Relaxed structures: Ga2PAs

In Ga2PAs, a fraction x of the As atoms was replaced by Sb. Every composition used one cell of 12 atoms with 3 of these sites, and the atoms and the lattice relaxed.

Ga6P3SbAs2 (Pm), relaxed in PBEsol:
{"group": "Pm", "cell": {"a": 6.89, "b": 3.976, "c": 9.728, "beta": 90.0}, "sites": [["As", "1a", 0.6683, 0, 0.4106], ["As", "1b", 0.838, 0.5, 0.0795], ["Ga", "1a", 0.0072, 0, 0.9922], ["Ga", "1a", 0.3222, 0, 0.3372], ["Ga", "1a", 0.6886, 0, 0.6614], ["Ga", "1b", 0.1494, 0.5, 0.6585], ["Ga", "1b", 0.491, 0.5, 0.0209], ["Ga", "1b", 0.8428, 0.5, 0.3298], ["P", "1a", 0.0055, 0, 0.7459], ["P", "1a", 0.3262, 0, 0.0931], ["P", "1b", 0.1632, 0.5, 0.4164], ["Sb", "1b", 0.4976, 0.5, 0.7545]]}

Ga6P3Sb2As (Pm), relaxed in r2SCAN:
{"group": "Pm", "cell": {"a": 7.005, "b": 4.039, "c": 9.884, "beta": 90.04}, "sites": [["As", "1a", 0.6658, 0, 0.4178], ["Ga", "1a", 0.0202, 0, 0.982], ["Ga", "1a", 0.3216, 0, 0.3359], ["Ga", "1a", 0.6872, 0, 0.6664], ["Ga", "1b", 0.1536, 0.5, 0.6548], ["Ga", "1b", 0.4772, 0.5, 0.018], ["Ga", "1b", 0.842, 0.5, 0.3429], ["P", "1a", 0.0088, 0, 0.7392], ["P", "1a", 0.3245, 0, 0.092], ["P", "1b", 0.1656, 0.5, 0.4161], ["Sb", "1b", 0.4961, 0.5, 0.7549], ["Sb", "1b", 0.8375, 0.5, 0.0799]]}

Ga6P3Sb2As (Pm), relaxed in PBEsol:
{"group": "Pm", "cell": {"a": 6.983, "b": 4.028, "c": 9.855, "beta": 90.04}, "sites": [["As", "1a", 0.6653, 0, 0.4176], ["Ga", "1a", 0.0206, 0, 0.9813], ["Ga", "1a", 0.3211, 0, 0.336], ["Ga", "1a", 0.6875, 0, 0.6667], ["Ga", "1b", 0.1537, 0.5, 0.6546], ["Ga", "1b", 0.4767, 0.5, 0.0188], ["Ga", "1b", 0.8421, 0.5, 0.3429], ["P", "1a", 0.0095, 0, 0.7388], ["P", "1a", 0.3241, 0, 0.0924], ["P", "1b", 0.1658, 0.5, 0.4159], ["Sb", "1b", 0.496, 0.5, 0.7556], ["Sb", "1b", 0.8376, 0.5, 0.0796]]}

Ga2PSb (Pm), relaxed in r2SCAN:
{"group": "Pm", "cell": {"a": 7.101, "b": 4.094, "c": 9.991, "beta": 90.09}, "sites": [["Ga", "1a", 0.0218, 0, 0.0201], ["Ga", "1a", 0.3094, 0, 0.6679], ["Ga", "1a", 0.689, 0, 0.3197], ["Ga", "1b", 0.1536, 0.5, 0.3464], ["Ga", "1b", 0.4748, 0.5, 0.9789], ["Ga", "1b", 0.8558, 0.5, 0.6658], ["P", "1a", 0.012, 0, 0.2602], ["P", "1a", 0.3211, 0, 0.9081], ["P", "1b", 0.1658, 0.5, 0.5849], ["Sb", "1a", 0.6648, 0, 0.5818], ["Sb", "1b", 0.4933, 0.5, 0.2402], ["Sb", "1b", 0.8386, 0.5, 0.926]]}

Ga2PSb (Pm), relaxed in PBEsol:
{"group": "Pm", "cell": {"a": 7.076, "b": 4.081, "c": 9.956, "beta": 90.09}, "sites": [["Ga", "1a", 0.0224, 0, 0.0207], ["Ga", "1a", 0.3088, 0, 0.6677], ["Ga", "1a", 0.6895, 0, 0.3192], ["Ga", "1b", 0.1537, 0.5, 0.3467], ["Ga", "1b", 0.4742, 0.5, 0.9781], ["Ga", "1b", 0.8558, 0.5, 0.6661], ["P", "1a", 0.013, 0, 0.2606], ["P", "1a", 0.3208, 0, 0.9078], ["P", "1b", 0.1661, 0.5, 0.585], ["Sb", "1a", 0.6642, 0, 0.5817], ["Sb", "1b", 0.493, 0.5, 0.2397], ["Sb", "1b", 0.8385, 0.5, 0.9267]]}
